Relaxed structures: InGa2As3

In InGa2As3, one In atom in 4 was replaced by Mg or Pb. All runs used one cell of 24 atoms, in which the atoms and the lattice relaxed.

InGa2As3 (started in C2221), relaxed in r2SCAN+rVV10:
{"group": "P2_1", "cell": {"a": 5.808, "b": 5.792, "c": 9.123, "beta": 108.56}, "sites": [["As", "2a", 0.0681, 0.9832, 0.6582], ["As", "2a", 0.2286, 0.5, 0], ["As", "2a", 0.4099, 0.0168, 0.3418], ["Ga", "2a", 0.0842, 0.25, 0.1684], ["Ga", "2a", 0.2483, 0.75, 0.4965], ["In", "2a", 0.4136, 0.25, 0.8273]]}

Mg substituting for In in InGa2As3 (C2221), 1 in 4, relaxed in r2SCAN:
24
Lattice="5.8116 -0.011 5.7887 -5.8091 0.013 5.7861 2.923 -8.7072 -0.0009" pbc="T T T"
Ga 2.919 -7.189 1.443
Ga 0.034 -4.332 1.434
As 4.332 -5.755 2.832
As 1.599 -8.7 2.883
As 1.392 -2.964 2.995
In 0.016 -7.204 4.338
Mg 5.825 -7.215 4.333
Ga 2.924 -4.391 4.317
Ga 0.006 -1.452 4.357
As -1.389 -2.971 5.69
As 4.43 -2.981 5.699
As 4.269 -8.683 5.754
As -4.486 0.011 5.802
As 7.306 -5.765 5.859
As 1.535 -5.732 5.891
Ga 2.921 -7.287 7.232
Ga -0.014 -4.334 7.239
In 2.886 -1.485 7.21
In -2.873 -1.473 7.25
As 4.305 -5.74 8.582
As 1.583 -8.682 8.727
As 1.407 -2.988 8.773
Ga 2.905 -4.406 10.144
Ga 0.008 -1.464 10.103

Mg substituting for In in InGa2As3 (C2221), 1 in 4, relaxed in PBEsol (doubtful: it relaxed to a cell whose proportions differ from the given one's by over 8%):
24
Lattice="5.8009 -0.0115 5.7749 -5.7983 0.0123 5.7723 2.9175 -8.6859 0" pbc="T T T"
Ga 2.914 -7.172 1.44
Ga 0.034 -4.317 1.434
As 4.323 -5.738 2.825
As 1.592 -8.678 2.875
As 1.389 -2.953 2.99
In 0.016 -7.185 4.329
Mg 5.814 -7.194 4.322
Ga 2.916 -4.381 4.308
Ga 0.003 -1.445 4.347
As 4.264 -8.662 5.739
As -1.388 -2.963 5.674
As 4.421 -2.974 5.686
As 7.292 -5.751 5.846
As -4.475 0.009 5.79
As 1.532 -5.72 5.88
Ga 2.915 -7.274 7.216
Ga -0.015 -4.321 7.219
In -2.867 -1.473 7.233
In 2.879 -1.484 7.194
As 4.298 -5.729 8.56
As 1.579 -8.664 8.709
As 1.408 -2.985 8.753
Ga 2.902 -4.401 10.121
Ga 0.011 -1.464 10.079

Mg substituting for In in InGa2As3 (C2221), 1 in 4, relaxed in r2SCAN+rVV10:
24
Lattice="5.7922 -0.0124 5.7665 -5.7898 0.0128 5.7641 2.9143 -8.6695 0.0003" pbc="T T T"
Ga 2.91 -7.158 1.438
Ga 0.034 -4.31 1.43
As 4.319 -5.73 2.821
As 1.595 -8.663 2.873
As 1.388 -2.952 2.987
In 0.017 -7.172 4.322
Mg 5.806 -7.183 4.316
Ga 2.914 -4.375 4.301
Ga 0.005 -1.445 4.34
As 4.256 -8.645 5.732
As -1.385 -2.959 5.667
As 4.416 -2.97 5.676
As 7.282 -5.742 5.838
As -4.471 0.01 5.781
As 1.531 -5.707 5.872
Ga 2.911 -7.257 7.206
Ga -0.014 -4.314 7.211
In -2.863 -1.468 7.224
In 2.876 -1.481 7.182
As 4.291 -5.716 8.549
As 1.579 -8.645 8.697
As 1.404 -2.977 8.741
Ga 2.896 -4.392 10.106
Ga 0.009 -1.46 10.065

Pb substituting for In in InGa2As3 (C2221), 1 in 4, relaxed in r2SCAN:
24
Lattice="5.8785 -0.0048 5.8567 -5.868 0.0046 5.8463 2.9437 -8.7358 0.0028" pbc="T T T"
Ga 2.937 -7.31 1.462
Ga 0.006 -4.318 1.494
As 4.238 -5.677 2.735
As -1.356 -0.005 2.926
As 1.394 -2.948 3.041
In 0.006 -7.233 4.388
Pb 5.893 -7.165 4.384
Ga -2.9 -4.394 4.387
Ga 2.91 -4.379 4.39
Ga -0.01 -1.453 4.392
As -1.394 -2.965 5.734
As 4.479 -3.005 5.758
As -4.522 -0.013 5.841
As 1.534 -5.76 5.948
As 1.315 -0.046 5.906
As 7.514 -5.679 6.059
Ga 2.955 -7.26 7.318
Ga 0.002 -4.324 7.285
In -2.931 -1.521 7.302
In 2.947 -1.54 7.328
As 4.361 -5.762 8.689
As -1.273 -0.067 8.73
As 1.422 -3.025 8.879
Ga 0.032 -1.509 10.239

Pb substituting for In in InGa2As3 (C2221), 1 in 4, relaxed in PBEsol (doubtful: it relaxed to a cell whose proportions differ from the given one's by over 8%):
24
Lattice="5.8571 0.001 5.8407 -5.8598 -0.002 5.8434 2.927 -8.7085 0.0001" pbc="T T T"
Ga 2.924 -7.275 1.46
Ga -0.004 -4.298 1.484
As 4.248 -5.666 2.748
As -1.351 -0.001 2.924
As 1.391 -2.943 3.029
In -0.005 -7.209 4.379
Pb 5.857 -7.194 4.382
Ga -2.911 -4.394 4.383
Ga 2.903 -4.364 4.383
Ga -0.023 -1.46 4.385
As -1.407 -2.972 5.727
As 4.457 -2.979 5.739
As -4.514 -0.008 5.834
As 1.515 -5.732 5.928
As 1.281 -0.06 5.917
As 7.456 -5.666 6.019
Ga 2.928 -7.214 7.302
Ga -0.004 -4.307 7.281
In -2.936 -1.522 7.288
In 2.936 -1.532 7.323
As 4.338 -5.734 8.667
As -1.272 -0.065 8.698
As 1.409 -3.009 8.866
Ga 0.022 -1.494 10.223

Pb substituting for In in InGa2As3 (C2221), 1 in 4, relaxed in r2SCAN+rVV10:
24
Lattice="5.8558 -0.0048 5.8339 -5.8444 0.0047 5.8224 2.9321 -8.6972 0.003" pbc="T T T"
Ga 2.925 -7.285 1.454
Ga 0.006 -4.297 1.49
As 4.216 -5.65 2.716
As -1.352 -0.007 2.913
As 1.387 -2.936 3.033
In 0.005 -7.201 4.371
Pb 5.872 -7.12 4.366
Ga -2.887 -4.374 4.369
Ga 2.897 -4.364 4.374
Ga -0.007 -1.441 4.375
As -1.386 -2.95 5.709
As 4.462 -2.996 5.732
As -4.504 -0.017 5.817
As 1.529 -5.737 5.927
As 1.316 -0.041 5.879
As 7.49 -5.65 6.041
Ga 2.944 -7.231 7.29
Ga 0.002 -4.303 7.254
In -2.919 -1.517 7.275
In 2.936 -1.537 7.296
As 4.344 -5.737 8.654
As -1.27 -0.064 8.699
As 1.415 -3.014 8.844
Ga 0.031 -1.502 10.197
